Hf2Nb4C5 (C2)

The starting structure is that of Nb6C5 (C2/m), with 1/3 of the Nb replaced by Hf in one ordered arrangement.

PBE: plane-wave DFT (VASP), gave the structure
PET-OMat-S: machine-learned potential, relaxed for itself

Computing times, on virtual CPUs of a shared server
Method | k-points | One run
PBE (VASP) | 7×7×6 | 2.5 min on 4 CPUs
r2SCAN (VASP) | 7×7×6 | 4.3 min on 6 CPUs
PET-OMat-S | n/a | under 1 s on 1 CPU
One run is the wall time to compute the 11-atom cell from scratch, at fixed geometry with those k-points, plus any analysis of its bands, orbitals and charges, which differs between methods.

The formation energy's elemental references include diamond-cubic C.

{"space_group": "C2 (No. 5)", "abc_angstrom": [5.574, 9.573, 5.57], "angles": [90, 109.95, 90], "sites": [["C", "2b", 0, 0.5017, 0.5], ["C", "2a", 0, 0.333, 0], ["C", "2a", 0, 0.6631, 0], ["C", "2b", 0, 0.1656, 0.5], ["C", "2b", 0, 0.8329, 0.5], ["Nb", "4c", 0.2321, 0.4988, 0.2681], ["Nb", "4c", 0.2619, 0.1774, 0.2549], ["Hf", "4c", 0.2438, 0.3256, 0.7509]]}

Hf has 5 C at 2.20 to 2.32 Å; Nb has 5 C at 2.12 to 2.32 Å.

Method | Formation energy (eV/atom) | Volume per atom (Å³) | Bulk modulus (GPa)
PBE | −0.800 | 12.70 | n/a
PET-OMat-S | −0.736 | 12.79 | 222

It has no band gap in PBE.

At 0 K, PET-OMat-S finds no imaginary vibration at the zone centre.